Relaxed structures: Pb4SnSe4Te

In Pb4SnSe4Te, one Pb atom in 12 (site 2 of 4) was replaced by Al or Sb. All runs used one cell of 30 atoms, in which the atoms and the lattice relaxed.

Al substituting for Pb (site 2 of 4) in Pb4SnSe4Te (Cm), 1 in 12, relaxed in r2SCAN:
30
Lattice="6.5394 3.7921 0.0072 0 -7.5842 -0.0145 0 2.4938 -17.7708" pbc="T T T"
Pb 2.18 -1.281 -17.57
Pb 0.015 2.475 -17.572
Pb 4.344 2.475 -17.572
Se 2.18 3.46 -15.693
Se 0.292 0.14 -15.649
Se 4.067 0.14 -15.649
Pb 4.362 -2.554 -14.16
Pb 6.537 1.238 -14.152
Al 2.18 1.247 -14.149
Se 0.283 -5.238 -12.657
Se 2.18 -0.988 -12.599
Se 4.077 2.346 -12.642
Pb 2.18 -3.838 -10.737
Pb 0.027 -0.003 -10.719
Pb 4.332 -0.003 -10.719
Se 2.18 1.228 -9.048
Se 0.023 -2.526 -8.934
Se 4.337 -2.526 -8.934
Pb 2.18 -1.312 -7.171
Pb 6.515 -1.27 -7.166
Pb 4.384 2.522 -7.159
Se 2.18 -3.815 -5.378
Se 4.411 0.002 -5.371
Se 6.488 3.794 -5.364
Sn 4.396 -2.567 -3.734
Sn 6.503 1.225 -3.727
Sn 2.18 1.285 -3.713
Te 0.01 -5.068 -1.847
Te 4.349 2.516 -1.832
Te 2.18 -1.252 -1.698

Al substituting for Pb (site 2 of 4) in Pb4SnSe4Te (Cm), 1 in 12, relaxed in PBEsol:
30
Lattice="6.4436 3.7369 0.0052 0 -7.4737 -0.0105 0 2.4664 -17.5793" pbc="T T T"
Pb 2.148 -1.303 -17.373
Pb 6.406 -1.263 -17.378
Pb 4.333 2.474 -17.373
Se 2.148 -4.037 -15.554
Se 0.259 0.13 -15.509
Se 4.036 0.13 -15.509
Pb 0.003 -2.511 -14.005
Pb 4.292 -2.511 -14.005
Al 2.148 1.231 -13.992
Se 0.252 -5.142 -12.494
Se 2.148 -0.985 -12.453
Se 4.044 2.332 -12.484
Pb 2.148 -3.736 -10.618
Pb 4.315 -0.02 -10.605
Pb 6.424 3.717 -10.6
Se 2.148 1.224 -8.936
Se 0.01 -2.492 -8.836
Se 4.286 -2.492 -8.836
Pb 0.003 -5 -7.098
Pb 2.148 -1.251 -7.084
Pb 4.293 2.473 -7.087
Se 2.148 -3.743 -5.316
Se 4.323 -0.002 -5.313
Se 6.416 3.735 -5.308
Sn 0.002 -2.503 -3.683
Sn 4.294 -2.503 -3.683
Sn 2.148 1.224 -3.685
Te 0.008 -4.991 -1.826
Te 4.288 2.483 -1.816
Te 2.148 -1.235 -1.697

Sb substituting for Pb (site 2 of 4) in Pb4SnSe4Te (Cm), 1 in 12, relaxed in r2SCAN:
30
Lattice="6.5805 3.7712 -0.0141 0 -7.5425 0.0283 0 2.5806 -18.1368" pbc="T T T"
Pb 4.371 2.588 -18.073
Pb 0.016 -4.955 -18.045
Pb 2.193 -1.242 -18.048
Se 2.193 -3.852 -16.102
Se 0.16 0.168 -16.077
Se 4.227 0.168 -16.077
Sb 2.193 1.272 -14.569
Pb 0.004 -2.474 -14.389
Pb 4.383 -2.474 -14.389
Se 4.37 2.551 -12.661
Se 0.017 -4.991 -12.633
Se 2.193 -1.18 -12.63
Pb 2.193 -3.745 -10.906
Pb 4.395 0.021 -10.902
Pb 6.573 3.792 -10.917
Se 0.008 -2.467 -9.036
Se 4.379 -2.467 -9.036
Se 2.193 1.288 -9.042
Pb 0.002 -5.022 -7.32
Pb 2.193 -1.246 -7.349
Pb 4.385 2.52 -7.348
Se 6.568 3.821 -5.45
Se 2.193 -3.745 -5.415
Se 4.4 0.05 -5.436
Sn 4.406 -2.526 -3.864
Sn 6.561 1.245 -3.878
Sn 2.193 1.283 -3.854
Te 6.579 -1.225 -1.881
Te 4.388 2.546 -1.895
Te 2.193 -1.233 -1.792

Sb substituting for Pb (site 2 of 4) in Pb4SnSe4Te (Cm), 1 in 12, relaxed in PBEsol:
30
Lattice="6.5056 3.7169 -0.0166 0 -7.4339 0.0332 0 2.5564 -17.8397" pbc="T T T"
Pb 2.169 -1.191 -17.696
Pb 6.493 -1.148 -17.699
Pb 4.35 2.569 -17.715
Se 2.169 -3.759 -15.867
Se 0.104 0.134 -15.868
Se 4.233 0.134 -15.868
Pb 0 -2.413 -14.179
Pb 4.337 -2.413 -14.179
Sb 2.169 1.301 -14.212
Se 0.083 -4.955 -12.485
Se 2.169 -1.088 -12.489
Se 4.254 2.479 -12.518
Pb 2.169 -3.658 -10.679
Pb 4.347 0.038 -10.689
Pb 6.495 3.754 -10.706
Se 2.169 1.273 -8.963
Se 0.005 -2.441 -8.912
Se 4.332 -2.441 -8.912
Pb 0.001 -4.929 -7.152
Pb 2.169 -1.215 -7.169
Pb 4.336 2.505 -7.185
Se 2.169 -3.694 -5.357
Se 4.342 0.026 -5.373
Se 6.501 3.743 -5.389
Sn 4.339 -2.461 -3.753
Sn 2.169 1.261 -3.766
Sn 6.504 1.256 -3.77
Te 4.337 2.492 -1.876
Te 0 -4.942 -1.843
Te 2.169 -1.225 -1.803
